IrRh4In5 (P4/mmm)

The starting structure is a calculated one from the Alexandria database (agm003646948).

r2SCAN: meta-GGA DFT (our DFT code), gave the structure
HSE06: hybrid DFT (our DFT code), at the r2SCAN geometry
PBEsol: plane-wave DFT (our DFT code), relaxed for itself
MACE-MPA-0: machine-learned potential, relaxed for itself

Computing times, on virtual CPUs of a shared AMD EPYC server
Method | k-points | One run
r2SCAN (our DFT code) | 9×9×2 | 59 s on 1 CPU
r2SCAN (VASP) | 9×9×2 | not given
PBEsol (our DFT code) | 9×9×2 | 35 s on 1 CPU
TM (VASP) | 9×9×2 | not given
HSE06 (our DFT code) | 9×9×2 | 54 s on 6 CPUs
MACE-MPA-0 | n/a | under 1 s on 1 CPU
One run is the wall time to compute the 10-atom cell from scratch, at fixed geometry with those k-points, plus any analysis of its bands, orbitals and charges, which differs between methods.

HSE06 tends to make a metal's bands too wide and its moments too large, so a GGA is often nearer to measurement. The density of states is a broadened average over interpolated bands, and can be 20% or more from the value at the Fermi level itself.

Property | Method and value
Formation energy (eV/atom) | r2SCAN gives −0.442, PBEsol gives −0.357, MACE-MPA-0 gives −0.370
Volume per atom (Å³) | r2SCAN gives 16.51, PBEsol gives 16.28, MACE-MPA-0 gives 17.00
Bulk modulus (GPa) | PBEsol gives 180, MACE-MPA-0 gives 149
Density of states at E_F (states/eV per atom) | r2SCAN gives 0.34, HSE06 gives 0.27, PBEsol gives 0.35
Shear modulus (GPa) | PBEsol gives 68, MACE-MPA-0 gives 46
Debye temperature from elasticity (K) | PBEsol gives 314, MACE-MPA-0 gives 259
Highest phonon at Γ (cm⁻¹) | PBEsol gives 195, MACE-MPA-0 gives 181

It has no band gap in r2SCAN. It has none in HSE06 either.

At 0 K, PBEsol finds no imaginary vibration at the zone centre.

data_IrRh4In5
_symmetry_space_group_name_H-M 'P4/mmm'
_symmetry_Int_Tables_number 123
_cell_length_a 3.132
_cell_length_b 3.132
_cell_length_c 16.824
_cell_angle_alpha 90
_cell_angle_beta 90
_cell_angle_gamma 90
loop_
_atom_site_label
_atom_site_fract_x
_atom_site_fract_y
_atom_site_fract_z
Rh1 0 0 0.2022
Rh2 0 0 0.4008
In1 0.5 0.5 0.5
In2 0.5 0.5 0.102
In3 0.5 0.5 0.3011
Ir1 0 0 0